Relaxed structures: Zr4V2C3N3

In Zr4V2C3N3, one V atom in 6 (next to 6 N) was replaced by Co or Mo. All runs used one cell of 36 atoms, in which the atoms and the lattice relaxed.

Zr4V2C3N3 (P3m1), spin-polarized, relaxed in r2SCAN+rVV10 (doubtful):
{"group": "P3m1", "cell": {"a": 3.211, "c": 15.311}, "sites": [["C", "1a", 0, 0, 0.0115], ["C", "1a", 0, 0, 0.4767], ["C", "1b", "1/3", "2/3", 0.6585], ["N", "1b", "1/3", "2/3", 0.1848], ["N", "1c", "2/3", "1/3", 0.3296], ["N", "1c", "2/3", "1/3", 0.8336], ["V", "1a", 0, 0, 0.2665], ["V", "1b", "1/3", "2/3", 0.4049], ["Zr", "1a", 0, 0, 0.744], ["Zr", "1b", "1/3", "2/3", 0.924], ["Zr", "1c", "2/3", "1/3", 0.1006], ["Zr", "1c", "2/3", "1/3", 0.5653]]}

Co substituting for V (next to 6 N) in Zr4V2C3N3 (P3m1), 1 in 6, spin-polarized, relaxed in r2SCAN:
{"group": "P31m", "cell": {"a": 5.574, "c": 15.313}, "sites": [["C", "1a", 0, 0, 0.5224], ["C", "1a", 0, 0, 0.9886], ["C", "2b", "1/3", "2/3", 0.5238], ["C", "2b", "1/3", "2/3", 0.9883], ["C", "3c", 0, 0.3331, 0.3412], ["Co", "1a", 0, 0, 0.7559], ["N", "3c", 0, 0.3457, 0.8163], ["N", "3c", 0, 0.6615, 0.6689], ["N", "3c", 0, 0.6671, 0.1655], ["V", "2b", "1/3", "2/3", 0.7284], ["V", "3c", 0, 0.315, 0.5962], ["Zr", "1a", 0, 0, 0.2558], ["Zr", "2b", "1/3", "2/3", 0.2559], ["Zr", "3c", 0, 0.3339, 0.0754], ["Zr", "3c", 0, 0.6661, 0.4347], ["Zr", "3c", 0, 0.6678, 0.8966]]}

Co substituting for V (next to 6 N) in Zr4V2C3N3 (P3m1), 1 in 6, spin-polarized, relaxed in PBEsol:
{"group": "P31m", "cell": {"a": 5.527, "c": 15.127}, "sites": [["C", "1a", 0, 0, 0.0125], ["C", "1a", 0, 0, 0.4752], ["C", "2b", "1/3", "2/3", 0.0133], ["C", "2b", "1/3", "2/3", 0.4747], ["C", "3c", 0, 0.6669, 0.6577], ["Co", "1a", 0, 0, 0.2389], ["N", "3c", 0, 0.3332, 0.8344], ["N", "3c", 0, 0.3393, 0.3289], ["N", "3c", 0, 0.657, 0.1875], ["V", "2b", "1/3", "2/3", 0.2758], ["V", "3c", 0, 0.6738, 0.403], ["Zr", "1a", 0, 0, 0.7441], ["Zr", "2b", "1/3", "2/3", 0.744], ["Zr", "3c", 0, 0.3332, 0.1041], ["Zr", "3c", 0, 0.3336, 0.5642], ["Zr", "3c", 0, 0.6662, 0.9247]]}

Co substituting for V (next to 6 N) in Zr4V2C3N3 (P3m1), 1 in 6, spin-polarized, relaxed in r2SCAN+rVV10:
{"group": "P31m", "cell": {"a": 5.563, "c": 15.277}, "sites": [["C", "1a", 0, 0, 0.5226], ["C", "1a", 0, 0, 0.9884], ["C", "2b", "1/3", "2/3", 0.5241], ["C", "2b", "1/3", "2/3", 0.988], ["C", "3c", 0, 0.3331, 0.3414], ["Co", "1a", 0, 0, 0.7551], ["N", "3c", 0, 0.3457, 0.8158], ["N", "3c", 0, 0.6623, 0.669], ["N", "3c", 0, 0.6671, 0.1655], ["V", "2b", "1/3", "2/3", 0.7287], ["V", "3c", 0, 0.3145, 0.5965], ["Zr", "1a", 0, 0, 0.2558], ["Zr", "2b", "1/3", "2/3", 0.2558], ["Zr", "3c", 0, 0.3339, 0.0754], ["Zr", "3c", 0, 0.6659, 0.4348], ["Zr", "3c", 0, 0.668, 0.8965]]}

Mo substituting for V (next to 6 N) in Zr4V2C3N3 (P3m1), 1 in 6, spin-polarized, relaxed in r2SCAN:
{"group": "P31m", "cell": {"a": 5.592, "c": 15.324}, "sites": [["C", "1a", 0, 0, 0.5207], ["C", "1a", 0, 0, 0.9888], ["C", "2b", "1/3", "2/3", 0.5224], ["C", "2b", "1/3", "2/3", 0.9888], ["C", "3c", 0, 0.3328, 0.3414], ["Mo", "1a", 0, 0, 0.7255], ["N", "3c", 0, 0.3348, 0.8151], ["N", "3c", 0, 0.6579, 0.6677], ["N", "3c", 0, 0.6664, 0.1667], ["V", "2b", "1/3", "2/3", 0.7373], ["V", "3c", 0, 0.3084, 0.597], ["Zr", "1a", 0, 0, 0.2566], ["Zr", "2b", "1/3", "2/3", 0.256], ["Zr", "3c", 0, 0.3332, 0.0762], ["Zr", "3c", 0, 0.6625, 0.4353], ["Zr", "3c", 0, 0.6672, 0.9004]]}

Mo substituting for V (next to 6 N) in Zr4V2C3N3 (P3m1), 1 in 6, spin-polarized, relaxed in PBEsol:
{"group": "P31m", "cell": {"a": 5.534, "c": 15.18}, "sites": [["C", "1a", 0, 0, 0.5228], ["C", "1a", 0, 0, 0.9875], ["C", "2b", "1/3", "2/3", 0.5249], ["C", "2b", "1/3", "2/3", 0.9879], ["C", "3c", 0, 0.333, 0.3429], ["Mo", "1a", 0, 0, 0.7365], ["N", "3c", 0, 0.3392, 0.8124], ["N", "3c", 0, 0.6528, 0.6692], ["N", "3c", 0, 0.6666, 0.1666], ["V", "2b", "1/3", "2/3", 0.7286], ["V", "3c", 0, 0.311, 0.5986], ["Zr", "1a", 0, 0, 0.256], ["Zr", "2b", "1/3", "2/3", 0.2557], ["Zr", "3c", 0, 0.3334, 0.0762], ["Zr", "3c", 0, 0.6646, 0.4353], ["Zr", "3c", 0, 0.6659, 0.8999]]}

Mo substituting for V (next to 6 N) in Zr4V2C3N3 (P3m1), 1 in 6, spin-polarized, relaxed in r2SCAN+rVV10:
{"group": "P31m", "cell": {"a": 5.581, "c": 15.289}, "sites": [["C", "1a", 0, 0, 0.0114], ["C", "1a", 0, 0, 0.4791], ["C", "2b", "1/3", "2/3", 0.0114], ["C", "2b", "1/3", "2/3", 0.4773], ["C", "3c", 0, 0.6672, 0.6585], ["Mo", "1a", 0, 0, 0.2739], ["N", "3c", 0, 0.3335, 0.8333], ["N", "3c", 0, 0.343, 0.3323], ["N", "3c", 0, 0.665, 0.1853], ["V", "2b", "1/3", "2/3", 0.2631], ["V", "3c", 0, 0.6912, 0.4027], ["Zr", "1a", 0, 0, 0.7435], ["Zr", "2b", "1/3", "2/3", 0.7441], ["Zr", "3c", 0, 0.3328, 0.0998], ["Zr", "3c", 0, 0.3372, 0.5646], ["Zr", "3c", 0, 0.6668, 0.9238]]}
